Relaxed structures: AgAlTe2

In AgAlTe2, one Al atom in 10 was replaced by Ge or In. All runs used one cell of 40 atoms, in which the atoms and the lattice relaxed.

Ge substituting for Al in AgAlTe2 (I-42d), 1 in 10, spin-polarized, relaxed in r2SCAN:
{"group": "I-4", "cell": {"a": 14.269, "c": 12.16}, "sites": [["Ag", "2a", 0, 0, 0], ["Ag", "2c", 0, 0.5, 0.25], ["Ag", "8g", 0.098, 0.7004, 0.5015], ["Ag", "8g", 0.0999, 0.2013, 0.7553], ["Al", "2d", 0, 0.5, 0.75], ["Al", "8g", 0.0992, 0.2025, 0.2471], ["Al", "8g", 0.1009, 0.6994, 0.9994], ["Ge", "2b", 0, 0, 0.5], ["Te", "8g", 0.0441, 0.8493, 0.3678], ["Te", "8g", 0.0454, 0.3433, 0.122], ["Te", "8g", 0.055, 0.3582, 0.6271], ["Te", "8g", 0.0604, 0.8458, 0.8761], ["Te", "8g", 0.2391, 0.2533, 0.3759]]}

Ge substituting for Al in AgAlTe2 (I-42d), 1 in 10, spin-polarized, relaxed in LDA (doubtful):
{"group": "I-4", "cell": {"a": 13.887, "c": 12.091}, "sites": [["Ag", "2a", 0, 0, 0], ["Ag", "2c", 0, 0.5, 0.25], ["Ag", "8g", 0.0981, 0.7, 0.5016], ["Ag", "8g", 0.0999, 0.2006, 0.7532], ["Al", "2d", 0, 0.5, 0.75], ["Al", "8g", 0.0999, 0.2021, 0.2478], ["Al", "8g", 0.1005, 0.7, 0.9996], ["Ge", "2b", 0, 0, 0.5], ["Te", "8g", 0.0465, 0.8476, 0.3694], ["Te", "8g", 0.0472, 0.3462, 0.1228], ["Te", "8g", 0.0537, 0.3552, 0.6267], ["Te", "8g", 0.0565, 0.8476, 0.8755], ["Te", "8g", 0.2434, 0.2518, 0.3759]]}

In substituting for Al in AgAlTe2 (I-42d), 1 in 10, relaxed in r2SCAN:
{"group": "I-4", "cell": {"a": 14.284, "c": 12.172}, "sites": [["Ag", "2a", 0, 0, 0], ["Ag", "2c", 0, 0.5, 0.25], ["Ag", "8g", 0.0977, 0.6988, 0.5013], ["Ag", "8g", 0.1, 0.2027, 0.7571], ["Al", "2d", 0, 0.5, 0.75], ["Al", "8g", 0.0992, 0.2023, 0.2469], ["Al", "8g", 0.1013, 0.6995, 0.9995], ["In", "2b", 0, 0, 0.5], ["Te", "8g", 0.0447, 0.343, 0.1222], ["Te", "8g", 0.0456, 0.8473, 0.3657], ["Te", "8g", 0.0551, 0.3583, 0.6273], ["Te", "8g", 0.0604, 0.8457, 0.8764], ["Te", "8g", 0.2385, 0.2524, 0.3767]]}

In substituting for Al in AgAlTe2 (I-42d), 1 in 10, relaxed in LDA:
{"group": "I-4", "cell": {"a": 13.905, "c": 12.096}, "sites": [["Ag", "2a", 0, 0, 0], ["Ag", "2c", 0, 0.5, 0.25], ["Ag", "8g", 0.0975, 0.6983, 0.5007], ["Ag", "8g", 0.1005, 0.2027, 0.7562], ["Al", "2d", 0, 0.5, 0.75], ["Al", "8g", 0.0996, 0.2017, 0.2474], ["Al", "8g", 0.1014, 0.6998, 0.9996], ["In", "2b", 0, 0, 0.5], ["Te", "8g", 0.046, 0.3457, 0.123], ["Te", "8g", 0.0486, 0.8459, 0.3664], ["Te", "8g", 0.0537, 0.3552, 0.627], ["Te", "8g", 0.0566, 0.8473, 0.8761], ["Te", "8g", 0.2421, 0.2503, 0.377]]}
